Computed properties of AlNi7 (P2/m)

This crystal was derived from AgCu7 (P2/m) by replacing Ag by Al, then replacing Cu by Ni.

Structure relaxed by r2SCAN in the program VASP. Relaxed separately: PBEsol (VASP), the machine-learned potential SevenNet-0 and BEEF-vdW (VASP).

Computing times, on virtual CPUs of a shared AMD EPYC server
Method | k-points | One run
r2SCAN (VASP) | 10×16×5 | 15 min on 16 CPUs
PBEsol (VASP) | 10×16×5 | 7.3 min on 6 CPUs
BEEF-vdW (VASP) | 10×16×5 | 9.1 min on 16 CPUs
SevenNet-0 | n/a | under 1 s on 1 CPU
One run is the wall time to compute the 8-atom cell from scratch, at fixed geometry with those k-points, plus any analysis of its bands, orbitals and charges, which differs between methods.

r2SCAN tends to overstate a metal's moments. BEEF-vdW is a GGA with nonlocal correlation for dispersion forces, fitted with surface chemistry in mind. The density of states is a broadened average over interpolated bands, and can be 20% or more from the value at the Fermi level itself. The spins were started parallel, and another order may lie lower.

The crystal is monoclinic (P2/m). Its primitive cell in fractional coordinates:
a, b, c = 4.234, 2.535, 8.228 Å; α, β, γ = 90°, 101.49°, 90°
Ni 0 0 0
Ni 0.5 0.5 0
Ni 0 0.5 0.5
Ni 0.2467 0 0.7532
Ni 0.7533 0 0.2468
Ni 0.2525 0.5 0.2502
Ni 0.7475 0.5 0.7498
Al 0.5 0 0.5

Property | r2SCAN | PBEsol | SevenNet-0 | BEEF-vdW
Formation energy (eV/atom) | −0.155 | −0.165 | −0.177 | −0.163
Spin moment per atom (μB) | 0.49 | 0.32 | n/a | 0.36
Volume per atom (Å³) | 10.82 | 10.67 | 11.01 | 11.31
Bulk modulus (GPa) | n/a | n/a | 211 | n/a
Density of states at E_F (states/eV per atom) | 1.01 | 1.48 | n/a | 1.48

It has no band gap in r2SCAN, and the states at the Fermi level are mainly Ni d.

At 0 K, SevenNet-0 finds no imaginary vibration in a supercell of 64 atoms.